Relaxed structures: SrLaAgSe3

In SrLaAgSe3, every La atom was replaced by Y or Lu. Each began in the structure of SrLaAgSe3, and the atoms and the lattice relaxed within its symmetry.

SrLaAgSe3 (Cmcm), relaxed in PBEsol (VASP):
{"group": "Cmcm", "cell": {"a": 4.238, "b": 13.659, "c": 10.993}, "sites": [["Ag", "4c", 0, 0.4752, 0.75], ["La", "4a", 0, 0, 0], ["Se", "4c", 0, 0.0905, 0.75], ["Se", "8f", 0, 0.3544, 0.567], ["Sr", "4c", 0, 0.2454, 0.25]]}

SrLaAgSe3 (Cmcm), relaxed in BEEF-vdW (VASP):
{"group": "Cmcm", "cell": {"a": 4.34, "b": 14.094, "c": 11.224}, "sites": [["Ag", "4c", 0, 0.4759, 0.75], ["La", "4a", 0, 0, 0], ["Se", "4c", 0, 0.0925, 0.75], ["Se", "8f", 0, 0.3568, 0.5652], ["Sr", "4c", 0, 0.2451, 0.25]]}

SrLaAgSe3 (Cmcm), relaxed in LDA (GPAW):
{"group": "Cmcm", "cell": {"a": 4.192, "b": 13.481, "c": 10.88}, "sites": [["Ag", "4c", 0, 0.4744, 0.75], ["La", "4a", 0, 0, 0], ["Se", "4c", 0, 0.0904, 0.75], ["Se", "8f", 0, 0.3528, 0.5671], ["Sr", "4c", 0, 0.246, 0.25]]}

SrYAgSe3 (Cmcm), relaxed in PBEsol (VASP):
{"group": "Cmcm", "cell": {"a": 4.127, "b": 13.612, "c": 10.541}, "sites": [["Ag", "4c", 0, 0.4721, 0.75], ["Se", "4c", 0, 0.0892, 0.75], ["Se", "8f", 0, 0.3577, 0.5546], ["Sr", "4c", 0, 0.2444, 0.25], ["Y", "4a", 0, 0, 0]]}

SrYAgSe3 (Cmcm), relaxed in BEEF-vdW (VASP):
{"group": "Cmcm", "cell": {"a": 4.223, "b": 13.991, "c": 10.802}, "sites": [["Ag", "4c", 0, 0.4723, 0.75], ["Se", "4c", 0, 0.0902, 0.75], ["Se", "8f", 0, 0.3601, 0.5535], ["Sr", "4c", 0, 0.2448, 0.25], ["Y", "4a", 0, 0, 0]]}

SrYAgSe3 (Cmcm), relaxed in LDA (GPAW):
{"group": "Cmcm", "cell": {"a": 4.079, "b": 13.439, "c": 10.408}, "sites": [["Ag", "4c", 0, 0.4716, 0.75], ["Se", "4c", 0, 0.0892, 0.75], ["Se", "8f", 0, 0.3566, 0.5542], ["Sr", "4c", 0, 0.2447, 0.25], ["Y", "4a", 0, 0, 0]]}

SrLuAgSe3 (Cmcm), relaxed in PBEsol (VASP):
{"group": "Cmcm", "cell": {"a": 4.09, "b": 13.569, "c": 10.42}, "sites": [["Ag", "4c", 0, 0.4704, 0.75], ["Lu", "4a", 0, 0, 0], ["Se", "4c", 0, 0.0881, 0.75], ["Se", "8f", 0, 0.3591, 0.5501], ["Sr", "4c", 0, 0.244, 0.25]]}

SrLuAgSe3 (Cmcm), relaxed in BEEF-vdW (VASP):
{"group": "Cmcm", "cell": {"a": 4.192, "b": 13.937, "c": 10.715}, "sites": [["Ag", "4c", 0, 0.4704, 0.75], ["Lu", "4a", 0, 0, 0], ["Se", "4c", 0, 0.089, 0.75], ["Se", "8f", 0, 0.3612, 0.5497], ["Sr", "4c", 0, 0.2448, 0.25]]}

SrLuAgSe3 (Cmcm), relaxed in LDA (GPAW):
{"group": "Cmcm", "cell": {"a": 4.041, "b": 13.396, "c": 10.283}, "sites": [["Ag", "4c", 0, 0.4699, 0.75], ["Lu", "4a", 0, 0, 0], ["Se", "4c", 0, 0.0881, 0.75], ["Se", "8f", 0, 0.3583, 0.5496], ["Sr", "4c", 0, 0.2441, 0.25]]}

SrYAgSe3 (Cmcm), held on the lattice of SrLaAgSe3, relaxed in PBEsol (VASP):
{"group": "Cmcm", "cell": {"a": 4.238, "b": 13.66, "c": 10.993}, "sites": [["Ag", "4c", 0, 0.4747, 0.75], ["Se", "4c", 0, 0.089, 0.75], ["Se", "8f", 0, 0.3618, 0.5589], ["Sr", "4c", 0, 0.2428, 0.25], ["Y", "4a", 0, 0, 0]]}

SrYAgSe3 (Cmcm), held on the lattice of SrLaAgSe3, relaxed in BEEF-vdW (VASP):
{"group": "Cmcm", "cell": {"a": 4.34, "b": 14.094, "c": 11.225}, "sites": [["Ag", "4c", 0, 0.474, 0.75], ["Se", "4c", 0, 0.0899, 0.75], ["Se", "8f", 0, 0.3641, 0.5566], ["Sr", "4c", 0, 0.2452, 0.25], ["Y", "4a", 0, 0, 0]]}

SrYAgSe3 (Cmcm), held on the lattice of SrLaAgSe3, relaxed in LDA (GPAW):
{"group": "Cmcm", "cell": {"a": 4.192, "b": 13.481, "c": 10.88}, "sites": [["Ag", "4c", 0, 0.474, 0.75], ["Se", "4c", 0, 0.0887, 0.75], ["Se", "8f", 0, 0.3608, 0.5588], ["Sr", "4c", 0, 0.243, 0.25], ["Y", "4a", 0, 0, 0]]}

SrYAgSe3 (Cmcm), held on the lattice of SrLaAgSe3, relaxed in r2SCAN (VASP):
{"group": "Cmcm", "cell": {"a": 4.295, "b": 13.915, "c": 11.164}, "sites": [["Ag", "4c", 0, 0.4757, 0.75], ["Se", "4c", 0, 0.0894, 0.75], ["Se", "8f", 0, 0.3643, 0.5598], ["Sr", "4c", 0, 0.2438, 0.25], ["Y", "4a", 0, 0, 0]]}
